Relaxed structures: Co4Hf4Si7

A uniaxial stress strained Co4Hf4Si7 along [001]. Positive strain is tensile. Indices refer to the conventional cell of the ordered crystal (I4/mmm). The atoms and the rest of the lattice relaxed, so that the only stress is the imposed one.

Co4Hf4Si7 (I4/mmm), relaxed in PBEsol (VASP):
{"group": "I4/mmm", "cell": {"a": 12.74, "c": 4.988}, "sites": [["Co", "16k", 0.1481, 0.3519, 0.25], ["Hf", "8h", 0.1375, 0.1375, 0], ["Hf", "8j", 0, 0.1961, 0.5], ["Si", "4e", 0, 0, 0.2506], ["Si", "8h", 0.2103, 0.2103, 0.5], ["Si", "8i", 0, 0.3016, 0], ["Si", "8j", 0, 0.4075, 0.5]]}

Co4Hf4Si7 (I4/mmm), -1% uniaxial strain along [001], relaxed in PBEsol (VASP):
{"group": "I4/mmm", "cell": {"a": 12.763, "c": 4.938}, "sites": [["Co", "16k", 0.1481, 0.3519, 0.25], ["Hf", "8h", 0.1375, 0.1375, 0], ["Hf", "8j", 0, 0.1962, 0.5], ["Si", "4e", 0, 0, 0.2505], ["Si", "8h", 0.2104, 0.2104, 0.5], ["Si", "8i", 0, 0.3017, 0], ["Si", "8j", 0, 0.4076, 0.5]]}

Co4Hf4Si7 (I4/mmm), +1% uniaxial strain along [001], relaxed in PBEsol (VASP):
{"group": "I4/mmm", "cell": {"a": 12.716, "c": 5.038}, "sites": [["Co", "16k", 0.1482, 0.3518, 0.25], ["Hf", "8h", 0.1375, 0.1375, 0], ["Hf", "8j", 0, 0.196, 0.5], ["Si", "4e", 0, 0, 0.2507], ["Si", "8h", 0.2101, 0.2101, 0.5], ["Si", "8i", 0, 0.3016, 0], ["Si", "8j", 0, 0.4075, 0.5]]}

Co4Hf4Si7 (I4/mmm), +2% uniaxial strain along [001], relaxed in PBEsol (VASP):
{"group": "I4/mmm", "cell": {"a": 12.693, "c": 5.088}, "sites": [["Co", "16k", 0.1482, 0.3518, 0.25], ["Hf", "8h", 0.1375, 0.1375, 0], ["Hf", "8j", 0, 0.1959, 0.5], ["Si", "4e", 0, 0, 0.2508], ["Si", "8h", 0.21, 0.21, 0.5], ["Si", "8i", 0, 0.3015, 0], ["Si", "8j", 0, 0.4074, 0.5]]}

Co4Hf4Si7 (I4/mmm), +2% uniaxial strain along [001], other dimensions held, relaxed in PBEsol (VASP):
{"group": "I4/mmm", "cell": {"a": 12.74, "c": 5.088}, "sites": [["Co", "16k", 0.1481, 0.3519, 0.25], ["Hf", "8h", 0.1376, 0.1376, 0], ["Hf", "8j", 0, 0.196, 0.5], ["Si", "4e", 0, 0, 0.2508], ["Si", "8h", 0.21, 0.21, 0.5], ["Si", "8i", 0, 0.3014, 0], ["Si", "8j", 0, 0.4075, 0.5]]}
